PtPdNi3 (Imm2)

The starting structure is that of Ni (Fm-3m), with 1/5 of the Ni replaced by Pd and 1/5 of the Ni replaced by Pt in one ordered arrangement.

Our DFT code relaxed the cell in PBEsol, with our DFT code's soft PAW datasets, plane waves to 420 eV, Gaussian smearing of 0.1 eV. That geometry also served for the hybrid HSE06 (our DFT code) and r2SCAN (VASP). A copy was also relaxed with the machine-learned potential MACE-MPA-0.

Computing times, on virtual CPUs of a shared AMD EPYC server
Method | k-points | One run
PBEsol (our DFT code) | 14×14×14 | 1.9 min on 2 CPUs
r2SCAN (VASP) | 14×14×14 | not given
mBEEF (VASP) | 14×14×14 | not given
HSE06 (our DFT code) | 11×11×11 | 4.1 min on 16 CPUs
MACE-MPA-0 | n/a | under 1 s on 1 CPU
PBEsol+DMFT (w2dynamics) | 14×14×14 | not given
One run is the wall time to compute the 5-atom cell from scratch, at fixed geometry with those k-points, plus any analysis of its bands, orbitals and charges, which differs between methods. DMFT's k-points and times are for primitive cells, which can have fewer atoms, and one run covers its bands and all the iterations of its loop.

HSE06 tends to make a metal's bands too wide and its moments too large, so a GGA is often nearer to measurement. The density of states is a broadened average over interpolated bands, and can be 20% or more from the value at the Fermi level itself. Bulk PtPdNi3 was computed with parallel spins. At its relaxed geometry under PBEsol, the lower of two antiparallel starts ends about 20 meV per magnetic atom higher, and no other order was tried.

{"space_group": "Imm2 (No. 44)", "abc_angstrom": [2.636, 3.556, 13.171], "angles": [90, 90, 90], "sites": [["Ni", "2a", 0, 0, 0.991], ["Ni", "2a", 0, 0, 0.8095], ["Ni", "2a", 0, 0, 0.3998], ["Pd", "2a", 0, 0, 0.209], ["Pt", "2a", 0, 0, 0.5908]]}

At 0 K, MACE-MPA-0 finds no imaginary vibration in a supercell of 40 atoms.

Property | Method and value
Formation energy (eV/atom) | PBEsol gives 0.015, MACE-MPA-0 gives 0.007
Spin moment per atom (μB) | PBEsol gives 0.55, HSE06 gives 0.67, r2SCAN gives 0.61
Volume per atom (Å³) | PBEsol gives 12.35, MACE-MPA-0 gives 12.96
Bulk modulus (GPa) | MACE-MPA-0 gives 200
Density of states at E_F (states/eV per atom) | PBEsol gives 1.58, HSE06 gives 0.31, r2SCAN gives 0.99

It has no band gap in PBEsol, and the states at the Fermi level are mainly Ni d. It has none in HSE06 either. Dynamical mean-field theory (PBEsol+DMFT in w2dynamics; U = 8.5 eV and J = 0.93 eV on Ni d; U = 5.1 eV and J = 0.7 eV on Pd d) describes the paramagnet at 600 K. Such results depend on U and J. The paramagnet is a Fermi liquid. It has a mass enhancement of 2.2 and no large unscreened d moment.